Relaxed structures: PtPdSi2

Films of PtPdSi2 with (010) faces were cut to different thicknesses. Each has the bulk's composition, and bare surfaces. Indices refer to the conventional cell of the ordered crystal (P21/m). The in-plane lattice was held at the bulk's, and all atoms relaxed.

PtPdSi2 (P21/m), relaxed in PBEsol (VASP):
{"group": "P2_1/m", "cell": {"a": 5.542, "b": 3.562, "c": 5.967, "beta": 90.13}, "sites": [["Pd", "2e", 0.4976, 0.75, 0.3113], ["Pt", "2e", 0.0026, 0.25, 0.8068], ["Si", "2e", 0.1764, 0.25, 0.4181], ["Si", "2e", 0.3208, 0.75, 0.9191]]}

The (010) surface of PtPdSi2 (P21/m), 3.6 Å film, relaxed in PBEsol (VASP):
8
Lattice="5.9671 0 0 -0.0124 5.5423 0 0 0 14.7809" pbc="T T F"
Si 2.981 1.354 6.086
Si -0.01 4.188 6.086
Pt 1.492 0 7.393
Pt 4.475 0 7.388
Pd 1.486 2.771 7.388
Pd 4.469 2.771 7.393
Si -0.003 1.354 8.695
Si 2.974 4.188 8.695

The (010) surface of PtPdSi2 (P21/m), 5.3 Å film, relaxed in PBEsol (VASP):
12
Lattice="5.9671 0 0 -0.0124 5.5423 0 0 0 16.5619" pbc="T T F"
Si 2.613 0.968 6.57
Si 0.354 3.763 6.615
Pt 4.794 0.054 6.678
Pd 4.118 2.819 6.657
Si 5.494 1.735 8.281
Pd 1.814 2.741 8.281
Si 3.444 4.503 8.281
Pt 1.195 5.523 8.281
Pt 4.794 0.054 9.884
Pd 4.118 2.819 9.905
Si 0.354 3.763 9.947
Si 2.613 0.968 9.992

The (010) surface of PtPdSi2 (P21/m), 7.1 Å film, relaxed in PBEsol (VASP):
16
Lattice="5.9671 0 0 -0.0124 5.5423 0 0 0 18.3428" pbc="T T F"
Si 2.584 0.955 6.526
Si 0.351 3.727 6.582
Pt 4.771 0.038 6.669
Pd 4.084 2.815 6.691
Si 5.489 1.72 8.24
Pt 1.174 5.517 8.23
Pd 1.802 2.754 8.343
Si 3.448 4.542 8.305
Si 2.507 1.001 10.038
Pd 4.153 2.788 9.999
Pt 4.781 0.025 10.112
Si 0.466 3.822 10.103
Pd 1.871 2.727 11.651
Pt 1.184 5.504 11.674
Si 5.604 1.815 11.761
Si 3.37 4.587 11.817
